Relaxed structures: H2S

In H2S, every H atom was replaced by Li, Na or Cs. Each began in the structure of H2S, and the atoms and the lattice relaxed within its symmetry.

H2S (P42nm), relaxed in rev-vdW-DF2 (Quantum ESPRESSO):
{"group": "P4_2nm", "cell": {"a": 4.601, "c": 4.096}, "sites": [["H", "4c", 0.1539, 0.8461, 0.8105], ["S", "2a", 0, 0, 0.039]]}

H2S (P42nm), relaxed in PBEsol+D3(BJ) (SIESTA):
{"group": "P4_2nm", "cell": {"a": 4.22, "c": 3.917}, "sites": [["H", "4c", 0.1752, 0.8248, 0.8055], ["S", "2a", 0, 0, 0.049]]}

Li2S (P42/mnm), unstable to distortion according to a learned potential, relaxed in r2SCAN+D3(BJ) (VASP) (doubtful):
{"group": "P4_2/mnm", "cell": {"a": 5.199, "c": 3.887}, "sites": [["Li", "4f", 0.1831, 0.8169, 0.5], ["S", "2a", 0, 0, 0]]}

Li2S (P42/mnm), unstable to distortion according to a learned potential, relaxed in rev-vdW-DF2 (Quantum ESPRESSO):
{"group": "P4_2/mnm", "cell": {"a": 5.274, "c": 3.91}, "sites": [["Li", "4f", 0.1847, 0.8153, 0.5], ["S", "2a", 0, 0, 0]]}

Li2S (P42/mnm), unstable to distortion according to a learned potential, relaxed in PBEsol+D3(BJ) (SIESTA):
{"group": "P4_2/mnm", "cell": {"a": 5.168, "c": 3.869}, "sites": [["Li", "4f", 0.1855, 0.8145, 0.5], ["S", "2a", 0, 0, 0]]}

Na2S (P42/mnm), relaxed in r2SCAN+D3(BJ) (VASP) (doubtful):
{"group": "P4_2/mnm", "cell": {"a": 6.006, "c": 4.396}, "sites": [["Na", "4f", 0.1864, 0.8136, 0.5], ["S", "2a", 0, 0, 0]]}

Na2S (P42/mnm), relaxed in rev-vdW-DF2 (Quantum ESPRESSO):
{"group": "P4_2/mnm", "cell": {"a": 6.117, "c": 4.426}, "sites": [["Na", "4f", 0.1877, 0.8123, 0.5], ["S", "2a", 0, 0, 0]]}

Na2S (P42/mnm), relaxed in PBEsol+D3(BJ) (SIESTA):
{"group": "P4_2/mnm", "cell": {"a": 5.969, "c": 4.381}, "sites": [["Na", "4f", 0.1868, 0.8132, 0.5], ["S", "2a", 0, 0, 0]]}

Cs2S (P42/mnm), unstable to distortion according to a learned potential, relaxed in r2SCAN+D3(BJ) (VASP):
{"group": "P4_2/mnm", "cell": {"a": 7.632, "c": 5.561}, "sites": [["Cs", "4f", 0.1853, 0.8147, 0.5], ["S", "2a", 0, 0, 0]]}

Cs2S (P42/mnm), unstable to distortion according to a learned potential, relaxed in rev-vdW-DF2 (Quantum ESPRESSO):
{"group": "P4_2/mnm", "cell": {"a": 7.618, "c": 5.521}, "sites": [["Cs", "4f", 0.1859, 0.8141, 0.5], ["S", "2a", 0, 0, 0]]}

Cs2S (P42/mnm), unstable to distortion according to a learned potential, relaxed in PBEsol+D3(BJ) (SIESTA):
{"group": "P4_2/mnm", "cell": {"a": 7.343, "c": 5.388}, "sites": [["Cs", "4f", 0.1854, 0.8146, 0.5], ["S", "2a", 0, 0, 0]]}
